Relaxed structures: FeCO3

The amount of N in FeCO3 was varied, by putting it in place of one O atom in cells of 40 and 10 atoms. In each cell the atoms and the lattice relaxed.

N substituting for O in FeCO3 (R-3c), 4.17% N, spin-polarized, relaxed in PBEsol:
40
Lattice="-4.6563 2.6883 -4.957 4.6757 2.6972 -4.9701 0.002 -5.3979 -4.9701" pbc="T T T"
O 0.675 -1.132 -11.175
O -1.259 -0.018 -11.173
C 0.029 -0.014 -11.171
O 0.675 1.105 -11.17
Fe 0.012 -2.695 -9.933
O -2.967 -2.476 -8.688
O 1.718 -2.475 -8.725
C -2.32 -1.354 -8.688
O -1.03 -1.356 -8.707
C 2.353 -1.35 -8.696
O 3.646 -1.353 -8.669
O -2.966 -0.238 -8.669
O 1.708 -0.233 -8.7
O -0.639 1.557 -8.688
C 0.003 2.669 -8.688
O 1.301 2.685 -8.7
O -0.632 3.801 -8.676
Fe -2.317 -4.047 -7.458
Fe 2.305 -4.031 -7.431
Fe -4.646 -0.005 -7.443
Fe 0.056 -0.085 -7.348
O 0.624 -3.876 -6.208
O -1.319 -2.754 -6.211
C 0.008 -2.7 -6.209
N 0.658 -1.573 -6.209
O -1.693 0.233 -6.202
O 3.01 0.259 -6.207
O -3.625 1.35 -6.201
C -2.333 1.35 -6.205
O 1.069 1.38 -6.212
C 2.36 1.374 -6.209
O -1.687 2.469 -6.206
O 3.004 2.489 -6.209
Fe 2.248 -1.35 -5.071
Fe 0.003 -5.387 -4.961
Fe -2.294 -1.376 -4.988
O -0.653 -1.106 -3.694
C 0.004 0.006 -3.723
O 1.293 0.006 -3.719
O -0.645 1.124 -3.75

N substituting for O in FeCO3 (R-3c), 16.7% N, spin-polarized, relaxed in PBEsol:
10
Lattice="4.6424 0.0322 -0.0478 2.2933 -4.0364 -0.0473 0.0709 2.6723 -4.9164" pbc="T T T"
O 4.005 -1.116 -3.738
O 1.302 -0.021 -3.699
C 4.651 0.001 -3.738
O 4.012 1.126 -3.729
Fe 4.66 -2.72 -2.426
O 2.943 -2.463 -1.265
C 2.323 -1.3 -1.256
O 5.648 -1.312 -1.293
N 2.975 -0.172 -1.256
Fe 4.567 0.045 -0.132
